Computed properties of ReRu5 (P-62m)

This crystal was built from Re (P63/mmc) by replacing 83.3% of the Re by Ru in an ordered pattern.

How was it computed?
We optimised the atoms and lattice with plane-wave PBE in VASP, keeping the symmetry. For comparison we relaxed it with the machine-learned potential SevenNet-l3i5.

Computing times, on virtual CPUs of a shared server
Method | k-points | One run
PBE (VASP) | 9×9×9 | 2.5 min on 1 CPU
r2SCAN (VASP) | 9×9×9 | 6.8 min on 1 CPU
SevenNet-l3i5 | n/a | under 1 s on 1 CPU
One run is the wall time to compute the 6-atom cell from scratch, at fixed geometry with those k-points, plus any analysis of its bands, orbitals and charges, which differs between methods.

The plasma energy is the unscreened one, from the bands' slopes on the Fermi surface, which was sampled on a fine grid of its own, and not on the k-mesh. It is not the plasmon's energy, which is shifted by transitions between bands. Among metals that have been measured, Drude fits to optical data mostly come within 10% of such values for simple and noble metals. They are up to about 40% lower for transition metals and their compounds, and lower still for strongly correlated ones. The mean over directions is a root mean square. Spin-orbit coupling can matter with Re: in tests on metals with 5d elements, it lowered the plasma energy by 5% typically and 17% at most. The product ρλ of resistivity and mean free path follows from the Fermi surface alone, which was sampled on a fine grid of its own, and not on the k-mesh. It assumes one mean free path λ for all electrons, and gives neither ρ nor λ by itself. The smaller it is, the less resistivity a thin film's or wire's surfaces add. As a guide to real films it is rough: among metals that have been measured, fits to resistivity against thickness match it for some, and are larger for most, at times tenfold. The mean over directions is a harmonic one. Spin-orbit coupling can matter with Re: in tests on W and Pt, it raised ρλ by 10 to 25%.

What does the calculation predict?
Property | PBE | SevenNet-l3i5
Formation energy (eV/atom) | −0.047 | −0.072
Volume per atom (Å³) | 13.93 | 14.11
Drude plasma energy (mean over directions), in eV | 6.05 | n/a
Resistivity times mean free path, ρλ (mean over directions), in 10⁻¹⁶ Ω m² | 8.00 | n/a

It has no band gap in PBE, and the states at the Fermi level are mainly Ru d.

What is known of its stability?
At 0 K, SevenNet-l3i5 finds no imaginary vibration in a supercell of 48 atoms. Its PBE energy of mixing from Re and Ru in the P63/mmc structure is −44 meV/atom.

Where are the atoms?
The crystal is hexagonal (P-62m). Its primitive cell in JSON:
{"lattice_angstrom": [[0.0, 0.0, 4.3084], [0.0, 4.7332, 0.0], [-4.0991, 2.3666, 0.0]], "species": ["Ru", "Ru", "Ru", "Ru", "Ru", "Re"], "fractional": [[0.25, 0.3341, 0.9993], [0.25, 0.6659, 0.3333], [0.25, 0.0, 0.6674], [0.75, 0.3333, 0.6667], [0.75, 0.6667, 0.0], [0.75, 0.0, 0.3333]]}